Nb3Mn2Al13 (Cmmm)

The starting structure is that of Nb5Ga13 (Cmmm), with the Nb on one of its sites replaced by Mn, and Ga replaced by Al.

VASP relaxed the atoms and the lattice in PBE, with PBE PAW potentials (Al, Mn_pv, Nb_pv), a 520 eV cutoff, Gaussian smearing of 0.1 eV and 7×7×7 k-points along the computed cell's own vectors. The spins are collinear and spin–orbit coupling is left out, so no moment has an orbital part. An atom's moment is the part within a sphere round it, so the atoms' moments needn't add up to the cell's. In a test, such moments on V to Ni lay typically 0.2 to 0.4 μB from measured ordered moments. In a test, a search of spin orders like the one below ended with antiparallel spins for three in four known antiferromagnets, and with parallel ones for seven in eight ferromagnets.

Computing times, on virtual CPUs of a shared Intel Xeon server
Method | k-points | Work | Runs | Total CPU time
PBE (VASP) | 7×7×7 | 1 cell of 18 atoms, relaxed | 4 | 2.9 h
A total includes any relaxation, mostly from another method's geometry, and further runs for band edges, spin states, other properties or references, whose cells and meshes can differ.

The PBE formation energy is against the pure elements, each relaxed by the same method, and has no fitted corrections. In a test on known compounds, such values lay typically 0.05 eV per atom from measured enthalpies, and over 0.18 in one case of ten. It doesn't show whether the crystal is stable against other compounds.

The crystal is orthorhombic, Cmmm (No. 65), with a = 3.824 Å, b = 38.040 Å, c = 3.801 Å. These and the sites are of the conventional cell, and the computed one has 18 atoms.

Element | Site | Position | Spin moment in PBE (μB)
Al | 4j | 0, 0.4429, 1/2 | 0.00
Al | 4j | 0, 0.3283, 1/2 | −0.02
Al | 4j | 0, 0.2267, 1/2 | −0.05
Al | 2d | 0, 0, 1/2 | 0.00
Al | 4i | 0, 0.0570, 0 | 0.00
Al | 4i | 0, 0.1717, 0 | −0.02
Al | 4i | 0, 0.3854, 0 | 0.00
Mn | 4i | 0, 0.2783, 0 | 2.23
Nb | 4j | 0, 0.1141, 1/2 | −0.10
Nb | 2b | 0, 1/2, 0 | −0.02

Net spin moment of the 18-atom cell: PBE gives 3.74 μB
Formation energy: PBE gives −0.351 eV/atom
Volume: PBE gives 15.36 Å³ per atom

In PBE the state given has parallel spins, and no gap or one of under 0.1 eV. Its spins started with sizes of 4 μB on Mn. The crystal was first relaxed from a start with parallel spins, and one other pattern of signs was then tried at that geometry. The first state is the one given. The other had antiparallel spins that cancel, and lay 32 meV per atom of Mn above it. An order that wasn't tried may lie lower. The relaxation kept the symmetry of the atoms and their starting spins. Any distortions of under 0.02 Å were then averaged out.